Magnetic moments of DyMn3CoB (P6/mmm)

The starting structure is that of ErCo4B (P6/mmm), with Er replaced by Dy, and the Co on one of its sites replaced by Mn.

VASP relaxed the atoms and the lattice in PBE, with PBE PAW potentials (B, Mn_pv, Co, Dy_3), a 520 eV cutoff, Gaussian smearing of 0.1 eV and 6×6×4 k-points along the computed cell's own vectors. The spins are collinear and spin–orbit coupling is left out, so no moment has an orbital part. An atom's moment is the part within a sphere round it, so the atoms' moments needn't add up to the cell's. In a test, such moments on V to Ni lay typically 0.2 to 0.4 μB from measured ordered moments. In a test, a search of spin orders like the one below ended with antiparallel spins for three in four known antiferromagnets, and with parallel ones for seven in eight ferromagnets.

Computing times, on virtual CPUs of a shared Intel Xeon server
Method | k-points | Work | Runs | Total CPU time
PBE (VASP) | 6×6×4 | 1 cell of 12 atoms, relaxed | 7 | 10 h
A total includes any relaxation, mostly from another method's geometry, and further runs for band edges, spin states, other properties or references, whose cells and meshes can differ.

The 4f electrons of Dy are frozen in the core, as in Dy³⁺, so no computed moment includes theirs. By Hund's rules the free ion has 10 μB, from spin and orbit together, and a crystal's field can lower that. The PBE formation energy is against the pure elements, each relaxed by the same method, and has no fitted corrections. In a test on known compounds, such values lay typically 0.05 eV per atom from measured enthalpies, and over 0.18 in one case of ten. It doesn't show whether the crystal is stable against other compounds.

Property | Method and value
Net spin moment of the 12-atom cell, without the 4f electrons of Dy | PBE gives 13.47 μB
Formation energy | PBE gives −0.128 eV/atom
Volume | PBE gives 13.16 Å³ per atom

In PBE the state given has parallel spins, and no gap or one of under 0.1 eV. Its spins started with sizes of 4 μB on Mn and 2.5 μB on Co. The crystal was first relaxed from a start with parallel spins, and two other patterns of signs were then tried at that geometry. The first state is the one given. The nearest other had antiparallel spins that cancel, and lay 2 meV per atom of Co or Mn above it. So small a difference leaves the true order open. The relaxation kept the symmetry of the atoms and their starting spins. Any distortions of under 0.02 Å were then averaged out.

The crystal is hexagonal, P6/mmm (No. 191), with a = 5.096 Å, c = 7.025 Å. These and the sites are of the conventional cell, and the computed one has 12 atoms.

Element | Site | Position | Spin moment in PBE, without the 4f electrons of Dy (μB)
B | 2d | 1/3, 2/3, 1/2 | −0.14
Mn | 6i | 0, 1/2, 0.2830 | 1.96
Co | 2c | 1/3, 2/3, 0 | 1.14
Dy | 1a | 0, 0, 0 | −0.25
Dy | 1b | 0, 0, 1/2 | −0.18